CsAu3PCl (P3m1)

The starting structure is that of CsAu3S2 (P-3m1), with S replaced by equal parts of P and Cl in one ordered arrangement.

The geometry is from PBE (our DFT code, 420 eV cutoff) under symmetry constraints. Single-point runs followed with G0W0@PBE (VASP). Values from the machine-learned potential PET-MAD-S 1.6+D3(BJ) follow a separate relaxation.

Computing times, on virtual CPUs of a shared Intel Xeon (Granite Rapids) server
Method | k-points | One run
PBE (our DFT code) | 5×5×4 | 38 s on 1 CPU
r2SCAN+D3(BJ) (VASP) | 5×5×4 | not given
HSE06@PBE (GPAW) | 3×3×3 | not given
G0W0@PBE (VASP) | 2×2×2 | not given
PET-MAD-S 1.6+D3(BJ) | n/a | under 1 s on 1 CPU
One run is the wall time to compute the 6-atom cell from scratch, at fixed geometry with those k-points, plus any analysis of its bands, orbitals and charges, which differs between methods.

The G0W0@PBE gap is rough, as its k-mesh is coarse. The formation energy's elemental references include orthorhombic P.

{"space_group": "P3m1 (No. 156)", "abc_angstrom": [6.058, 6.058, 6.201], "angles": [90, 90, 120], "sites": [["P", "1b", 0.3333, 0.6667, 0.7516], ["Cl", "1c", 0.6667, 0.3333, 0.3088], ["Cs", "1a", 0, 0, 0.5002], ["Au", "3d", 0.5066, 0.0132, 0.9798]]}

Band gap (eV): PBE gives 0.59, G0W0@PBE gives 0.95
Formation energy (eV/atom): PBE gives −0.419, PET-MAD-S 1.6+D3(BJ) gives −0.423
Volume per atom (Å³): PBE gives 32.84, PET-MAD-S 1.6+D3(BJ) gives 28.18
Bulk modulus (GPa): PBE gives 11, PET-MAD-S 1.6+D3(BJ) gives 23
Harmonic-mean electron mass (m_e): PBE gives 0.164
Harmonic-mean hole mass (m_e): PBE gives 0.32

In PBE the gap is indirect.

At 0 K, PBE finds a vibration that is very soft or unstable.